Crystal record: Eu2Ni5C3 (P4/mbm)

The starting structure is that of Ce2Ni5C3 (P4/mbm), with Ce replaced by Eu.

Method
VASP relaxed the atoms and the lattice in PBE+U, with PBE PAW potentials (C, Ni_pv, Eu), a 520 eV cutoff, Gaussian smearing of 0.1 eV, U = 6 eV on Eu f and 3×3×7 k-points along the computed cell's own vectors. The spins are collinear and spin–orbit coupling is left out, so no moment has an orbital part. An atom's moment is the part within a sphere round it, so the atoms' moments needn't add up to the cell's. In a test, a search of spin orders like the one below ended with antiparallel spins for three in four known antiferromagnets, and with parallel ones for seven in eight ferromagnets.

Computing times, on virtual CPUs of a shared Intel Xeon server
Method | k-points | Work | Runs | Total CPU time
PBE+U (VASP) | 3×3×7 | 1 cell of 20 atoms, relaxed | 5 | 26 h
A total includes any relaxation, mostly from another method's geometry, and further runs for band edges, spin states, other properties or references, whose cells and meshes can differ.

The PBE+U formation energy is against the pure elements, each relaxed by the same method, and has no fitted corrections. In a test on known compounds, such values lay typically 0.05 eV per atom from measured enthalpies, and over 0.18 in one case of ten. It doesn't show whether the crystal is stable against other compounds.

Structure
The crystal is tetragonal, P4/mbm (No. 127), with a = 8.286 Å, c = 4.037 Å. These and the sites are of the conventional cell, and the computed one has 20 atoms.

Element | Site | Position | Spin moment in PBE+U (μB)
C | 2b | 0, 0, 1/2 | −0.01
C | 4h | 0.4426, 0.0574, 1/2 | −0.01
Ni | 8j | 0.2124, 0.0764, 1/2 | −0.04
Ni | 2a | 0, 0, 0 | −0.04
Eu | 4g | 0.1579, 0.3421, 0 | 6.69

Results
Net spin moment of the 20-atom cell: PBE+U gives 27.86 μB
Formation energy: PBE+U gives −0.113 eV/atom
Volume: PBE+U gives 13.86 Å³ per atom

In PBE+U the state given has parallel spins, and no gap or one of under 0.1 eV. Its spins started with sizes of 1.5 μB on Ni and 7 μB on Eu. The crystal was first relaxed from a start with the spin of Eu opposed to those of the 3d metals, and two other patterns of signs were then tried at that geometry. The first state is the one given. The nearest other had antiparallel spins that cancel, and lay 3 meV per atom of Eu above it. So small a difference leaves the true order open. The relaxation kept the symmetry of the atoms and their starting spins. Any distortions of under 0.02 Å were then averaged out.